Relaxed structures: LaVOSe2

Films of LaVOSe2 with (010) faces were cut to different thicknesses. Each has the bulk's composition, and bare surfaces. The in-plane lattice was held at the bulk's, and all atoms relaxed.

LaVOSe2 (C2/m), spin-polarized, relaxed in r2SCAN:
{"group": "C2/m", "cell": {"a": 11.752, "b": 3.889, "c": 8.49, "beta": 90.09}, "sites": [["La", "4i", 0.2307, 0, 0.6966], ["O", "4i", 0.1633, 0.5, 0.5571], ["Se", "4i", 0.0451, 0, 0.3007], ["Se", "4i", 0.1404, 0.5, 0.9642], ["V", "2a", 0, 0, 0], ["V", "2d", 0, 0.5, 0.5]]}

LaVOSe2 (C2/m), spin-polarized, relaxed in PBEsol:
{"group": "C2/m", "cell": {"a": 11.513, "b": 3.878, "c": 8.293, "beta": 90.16}, "sites": [["La", "4i", 0.2303, 0, 0.3004], ["O", "4i", 0.1635, 0.5, 0.4409], ["Se", "4i", 0.0459, 0, 0.6985], ["Se", "4i", 0.1386, 0.5, 0.0356], ["V", "2a", 0, 0, 0], ["V", "2d", 0, 0.5, 0.5]]}

The (010) surface of LaVOSe2 (C2/m), 3.9 Å film, spin-polarized, relaxed in r2SCAN:
20
Lattice="8.4905 0.0178 0 -0.0091 11.7511 0 0 0 14.9388" pbc="T T F"
Se -0.002 2.07 5.677
Se -0.007 9.681 5.677
Se 1.931 5.881 6.5
Se 6.551 5.888 6.5
V 0 0 6.892
O 4.244 1.72 6.893
O 4.237 10.049 6.893
V 4.245 0.009 7.433
La 2.279 2.944 7.468
La 6.207 2.95 7.47
V 4.241 5.884 7.506
La 2.274 8.819 7.47
La 6.203 8.825 7.468
O 4.242 4.173 8.046
V -0.005 5.876 8.047
O 4.24 7.596 8.046
Se 1.935 0.005 8.438
Se 6.546 11.763 8.438
Se -0.003 3.805 9.262
Se -0.006 7.946 9.262

The (010) surface of LaVOSe2 (C2/m), 3.9 Å film, spin-polarized, relaxed in PBEsol:
20
Lattice="8.2931 0 0 -0.033 11.5128 0 0 0 14.9388" pbc="T T F"
Se 8.286 1.97 5.72
Se -0.026 9.542 5.72
Se 1.939 5.753 6.398
Se 6.321 5.76 6.398
O 4.141 1.667 6.78
O 4.119 9.846 6.78
V 0 0 7.039
V 4.147 0 7.417
La 2.217 2.876 7.471
La 6.059 2.88 7.468
V 4.13 5.756 7.522
La 2.201 8.632 7.468
La 6.043 8.637 7.471
V -0.017 5.756 7.9
O 4.136 4.089 8.159
O 4.124 7.423 8.159
Se 6.338 0.003 8.541
Se 1.922 11.51 8.541
Se -0.009 3.786 9.218
Se 8.27 7.727 9.218

The (010) surface of LaVOSe2 (C2/m), 5.8 Å film, spin-polarized, relaxed in r2SCAN:
30
Lattice="8.4905 0.0178 0 -0.0091 11.7511 0 0 0 16.8776" pbc="T T F"
O 4.152 1.536 6.197
O 4.33 10.233 6.197
Se 2.495 5.394 6.35
Se 5.986 6.375 6.35
Se 0.018 1.779 6.533
La 5.714 3.262 6.543
La 2.768 8.507 6.543
Se 8.464 9.99 6.533
V -0.005 5.876 6.705
V 4.245 0.009 6.955
V 0 0 8.439
Se 6.04 0.351 8.439
La 2.057 3.02 8.439
O 4.536 3.722 8.439
Se 7.869 4.308 8.439
V 4.241 5.884 8.439
Se 0.613 7.461 8.439
O 3.946 8.047 8.439
La 6.424 8.749 8.439
Se 2.441 11.418 8.439
V 4.245 0.009 9.923
V -0.005 5.876 10.173
Se 0.018 1.779 10.344
La 5.714 3.262 10.334
La 2.768 8.507 10.334
Se 8.464 9.99 10.344
Se 2.495 5.394 10.528
Se 5.986 6.375 10.528
O 4.152 1.536 10.681
O 4.33 10.233 10.681

The (010) surface of LaVOSe2 (C2/m), 5.8 Å film, spin-polarized, relaxed in PBEsol:
30
Lattice="8.2931 0 0 -0.033 11.5128 0 0 0 16.8776" pbc="T T F"
O 3.928 1.537 6.263
O 4.332 9.976 6.263
Se 0.053 1.706 6.539
La 5.586 3.163 6.549
Se 2.355 5.294 6.458
Se 5.905 6.219 6.458
La 2.674 8.35 6.549
Se 8.207 9.807 6.539
V 4.147 0 6.993
V -0.017 5.756 7.059
V 0 0 8.439
Se 5.932 0.502 8.439
La 2.097 2.872 8.439
O 4.413 3.677 8.439
Se 7.654 3.995 8.439
V 4.13 5.756 8.439
Se 0.606 7.518 8.439
O 3.847 7.835 8.439
La 6.163 8.641 8.439
Se 2.328 11.011 8.439
V -0.017 5.756 9.818
V 4.147 0 9.884
Se 0.053 1.706 10.338
La 5.586 3.163 10.329
La 2.674 8.35 10.329
Se 8.207 9.807 10.338
Se 2.355 5.294 10.419
Se 5.905 6.219 10.419
O 3.928 1.537 10.615
O 4.332 9.976 10.615

The (010) surface of LaVOSe2 (C2/m), 7.8 Å film, spin-polarized, relaxed in r2SCAN:
40
Lattice="8.4905 0.0178 0 -0.0091 11.7511 0 0 0 18.8165" pbc="T T F"
O 4.081 1.664 6.353
Se 0.249 1.833 6.368
Se 2.381 5.534 6.36
Se 6.101 6.234 6.36
Se 8.232 9.936 6.368
O 4.4 10.105 6.353
La 5.997 3.147 6.703
La 2.484 8.622 6.703
V 4.245 0.009 6.906
V -0.005 5.876 6.975
V 0 0 8.001
La 2.53 2.82 8.211
V 4.241 5.884 8.202
La 5.951 8.948 8.211
O 4.699 3.823 8.37
O 3.782 7.946 8.37
Se 5.957 0.447 8.524
Se 2.525 11.322 8.524
Se 8.16 4.271 8.718
Se 0.321 7.497 8.718
Se 0.326 1.622 10.098
Se 8.156 10.147 10.098
Se 2.529 5.446 10.292
Se 5.952 6.322 10.292
O 3.786 2.071 10.447
O 4.695 9.698 10.447
V 4.245 0.009 10.614
La 5.956 3.073 10.605
La 2.526 8.696 10.605
V -0.005 5.876 10.815
V 0 0 11.841
V 4.241 5.884 11.911
La 2.488 2.746 12.113
La 5.993 9.023 12.113
Se 8.237 4.061 12.449
Se 0.244 7.708 12.449
Se 6.105 0.359 12.456
O 4.405 4.229 12.463
O 4.077 7.539 12.463
Se 2.376 11.41 12.456

The (010) surface of LaVOSe2 (C2/m), 7.8 Å film, spin-polarized, relaxed in PBEsol:
40
Lattice="8.2931 0 0 -0.033 11.5128 0 0 0 18.8165" pbc="T T F"
O 3.985 1.668 6.368
Se 0.246 1.794 6.383
Se 2.338 5.393 6.397
Se 5.922 6.119 6.397
Se 8.014 9.719 6.383
O 4.275 9.845 6.368
La 5.871 3.073 6.721
La 2.389 8.439 6.721
V 4.147 0 6.921
V -0.017 5.756 7.014
V 0 0 8.031
La 2.466 2.745 8.218
V 4.13 5.756 8.217
La 5.794 8.768 8.218
O 4.6 3.788 8.417
O 3.66 7.725 8.417
Se 5.837 0.448 8.548
Se 2.423 11.064 8.548
Se 7.966 4.163 8.736
Se 0.294 7.35 8.736
Se 0.311 1.594 10.081
Se 7.949 9.919 10.081
Se 2.44 5.308 10.268
Se 5.82 6.205 10.268
O 3.676 1.969 10.399
O 4.584 9.544 10.399
V 4.147 0 10.6
La 5.81 3.011 10.599
La 2.45 8.502 10.599
V -0.017 5.756 10.786
V 0 0 11.802
V 4.13 5.756 11.895
La 2.406 2.683 12.095
La 5.854 8.83 12.095
Se 5.939 0.363 12.419
Se 8.031 3.963 12.434
O 4.291 4.089 12.449
O 3.969 7.424 12.449
Se 0.229 7.55 12.434
Se 2.321 11.15 12.419
